Computed properties of AlCo6InN2 (P4/mmm)

AlCo6InN2 was derived from ScCo6InN2 (P4/mmm; itself made from Co3InN by substitution) by replacing Sc by Al.

How was it computed?
We optimised the atoms and lattice with plane-wave PBEsol in VASP, keeping the symmetry. We then ran all-electron PBE (FLEUR) on the result. For comparison we relaxed it with the machine-learned potential PET-OMat-S.

Computing times, on virtual CPUs of a shared server
Method | k-points | One run
PBEsol (VASP) | 8×8×4 | not given
PBE (FLEUR) | 8×8×4 | 14 min on 6 CPUs
PET-OMat-S | n/a | under 1 s on 1 CPU
One run is the wall time to compute the 10-atom cell from scratch, at fixed geometry with those k-points, plus any analysis of its bands, orbitals and charges, which differs between methods.

The density of states is a broadened average over interpolated bands, and can be 20% or more from the value at the Fermi level itself. The spins were started parallel, and another order may lie lower.

Where are the atoms?
data_AlCo6InN2
_symmetry_space_group_name_H-M 'P4/mmm'
_symmetry_Int_Tables_number 123
_cell_length_a 3.73
_cell_length_b 3.73
_cell_length_c 7.496
_cell_angle_alpha 90
_cell_angle_beta 90
_cell_angle_gamma 90
loop_
_atom_site_label
_atom_site_fract_x
_atom_site_fract_y
_atom_site_fract_z
N1 0.5 0.5 0.2502
Al1 0 0 0.5
Co1 0 0.5 0.2665
Co2 0.5 0.5 0
Co3 0.5 0.5 0.5
In1 0 0 0

What is known of its stability?
At 0 K, PET-OMat-S finds no imaginary vibration in a supercell of 40 atoms.

What does the calculation predict?
Property | PBEsol | PET-OMat-S | PBE
Formation energy (eV/atom) | −0.271 | −0.182 | n/a
Spin moment per atom (μB) | 0.43 | n/a | 0.46
Volume per atom (Å³) | 10.43 | 10.87 | n/a
Bulk modulus (GPa) | n/a | 189 | n/a
Density of states at E_F (states/eV per atom) | 0.76 | n/a | 0.69

It has no band gap in PBEsol, and the states at the Fermi level are mainly Co d.